Orthorhombic La4PSbAs2 from first principles

This crystal was modelled from La4PAs3 (Cmmm) by replacing 33.3% of the As by Sb in an ordered pattern.

We optimised the atoms and lattice with plane-wave r2SCAN in VASP, keeping the symmetry. We then ran BLYP (Quantum ESPRESSO) on the result. For comparison we relaxed it with PBEsol (VASP) and the machine-learned potential SevenNet-l3i5.

Computing times, on virtual CPUs of a shared Intel Xeon server
Method | k-points | One run
r2SCAN (VASP) | 5×5×8 | not given
PBEsol (VASP) | 5×5×8 | not given
BLYP (Quantum ESPRESSO) | 5×5×8 | 7.8 min on 4 CPUs
MGGAC (VASP) | 5×5×8 | not given
HSE06 (VASP) | 6×6×8 | not given
SevenNet-l3i5 | n/a | under 1 s on 1 CPU
One run is the wall time to compute the 8-atom cell from scratch, at fixed geometry with those k-points, plus any analysis of its bands, orbitals and charges, which differs between methods. HSE06 (VASP) takes its exact exchange from every second k-point along each axis.

The formation energy's elemental references include orthorhombic P. The density of states is a broadened average over interpolated bands, and can be 20% or more from the value at the Fermi level itself.

The crystal is orthorhombic (Cmmm). Its primitive cell in POSCAR format:
La4PSbAs2
1.0
4.4291 -6.2542 0
4.4291 6.2542 0
0 0 4.4147
P Sb As La
1 1 2 4
Direct
0 0 0.5
0.5 0.5 0.5
0 0.5 0
0.5 0 0
0.2368 0.2368 0
0.7632 0.7632 0
0.7564 0.2436 0.5
0.2436 0.7564 0.5

At 0 K, SevenNet-l3i5 finds no imaginary vibration in a supercell of 16 atoms. Its r2SCAN energy of mixing from La4PAs3 and La4PSb3 in the Cmmm structure is +8 meV/atom.

Property | Method and value
Formation energy (eV/atom) | r2SCAN gives −1.751, PBEsol gives −1.456, SevenNet-l3i5 gives −1.511
Volume per atom (Å³) | r2SCAN gives 30.57, PBEsol gives 29.22, SevenNet-l3i5 gives 30.53
Bulk modulus (GPa) | SevenNet-l3i5 gives 64
Density of states within 0.4 eV of E_F (states/eV per atom) | r2SCAN gives 0.12, PBEsol gives 0.21, BLYP gives 0.17

It has no band gap in r2SCAN. It has none in HSE06 either. r2SCAN in the program GPAW has no result, as it didn't converge within the allowed steps. MS2 in the program GPAW has no result, as it didn't converge within the allowed steps.